Relaxed structures: CsRbMnCl4

In CsRbMnCl4, the spins of the Mn atoms were started parallel, alternating in sign from one plane of Mn to the next, or absent. The atoms, the lattice and the sizes of the moments relaxed in each state.

CsRbMnCl4 (I4mm), spins alternating (001) planes, relaxed in PBE (VASP):
{"group": "I4mm", "cell": {"a": 5.159, "c": 16.718}, "sites": [["Cl", "2a", 0, 0, 0.1502], ["Cl", "2a", 0, 0, 0.8489], ["Cl", "4b", 0, 0.5, 0.0027], ["Cs", "2a", 0, 0, 0.356], ["Mn", "2a", 0, 0, 0.0002], ["Rb", "2a", 0, 0, 0.6394]]}

CsRbMnCl4 (I4mm), spins alternating (110) planes, relaxed in PBE (VASP):
{"group": "I4mm", "cell": {"a": 5.137, "c": 16.729}, "sites": [["Cl", "2a", 0, 0, 0.1499], ["Cl", "2a", 0, 0, 0.8494], ["Cl", "4b", 0, 0.5, 0.0026], ["Cs", "2a", 0, 0, 0.3558], ["Mn", "2a", 0, 0, 0.0003], ["Rb", "2a", 0, 0, 0.6393]]}

CsRbMnCl4 (started in I4mm), spins alternating (101) planes, relaxed in PBE (VASP):
{"group": "Cm", "cell": {"a": 17.502, "b": 5.158, "c": 5.131, "beta": 107.05}, "sites": [["Cl", "2a", 0.1509, 0, 0.1508], ["Cl", "2a", 0.3499, 0.5, 0.85], ["Cl", "2a", 0.4973, 0, 0.9974], ["Cl", "2a", 0.4974, 0.5, 0.4975], ["Cs", "2a", 0.1441, 0.5, 0.6441], ["Mn", "2a", 0.4998, 0.5, 0.9997], ["Rb", "2a", 0.3606, 0, 0.3606]]}

CsRbMnCl4 (I4mm), no spin, relaxed in PBE (VASP):
{"group": "I4mm", "cell": {"a": 4.875, "c": 16.696}, "sites": [["Cl", "2a", 0, 0, 0.1434], ["Cl", "2a", 0, 0, 0.8561], ["Cl", "4b", 0, 0.5, 0.497], ["Cs", "2a", 0, 0, 0.6463], ["Mn", "2a", 0, 0, 0], ["Rb", "2a", 0, 0, 0.3601]]}
